Monoclinic Ir2GeSi from first principles

The starting structure is that of CoSi (P2_13), with half of the Si replaced by Ge and Co replaced by Ir in one ordered arrangement.

VASP relaxed the cell in PBE, with PBE PAW potentials (Si, Ge_d, Ir), a 500 eV cutoff, Gaussian smearing of 0.1 eV. A copy was also relaxed with the machine-learned potential SevenNet-l3i5.

Computing times, on virtual CPUs of a shared server
Method | k-points | One run
PBE (VASP) | 7×7×7 | 4 min on 1 CPU
SevenNet-l3i5 | n/a | under 1 s on 1 CPU
One run is the wall time to compute the 8-atom cell from scratch, at fixed geometry with those k-points, plus any analysis of its bands, orbitals and charges, which differs between methods.

The density of states is a broadened average over interpolated bands, and can be 20% or more from the value at the Fermi level itself. The orbitals' densities at the program's own Fermi level add up to more than the PBE density of states. Two such values in three are over 10% too low, and some by half.

Property | PBE | SevenNet-l3i5
Formation energy (eV/atom) | −0.343 | −0.432
Volume per atom (Å³) | 14.25 | 14.86
Bulk modulus (GPa) | 225 | 127
Density of states at E_F (states/eV per atom) | 0.12 | n/a
Shear modulus (GPa) | 65 | 30
Highest phonon at Γ (cm⁻¹) | 306 | 464

It has no band gap in PBE, and the states at the Fermi level are mainly Ir d.

At 0 K, PBE finds no imaginary vibration at the zone centre.

data_Ir2GeSi
_symmetry_space_group_name_H-M 'P21'
_symmetry_Int_Tables_number 4
_cell_length_a 4.85
_cell_length_b 4.84
_cell_length_c 4.857
_cell_angle_alpha 90
_cell_angle_beta 91.14
_cell_angle_gamma 90
loop_
_atom_site_label
_atom_site_fract_x
_atom_site_fract_y
_atom_site_fract_z
Si1 0.1612 0.3373 0.4133
Ge1 0.6607 0.1604 0.0868
Ir1 0.3254 0.834 0.4245
Ir2 0.1611 0.1683 0.9122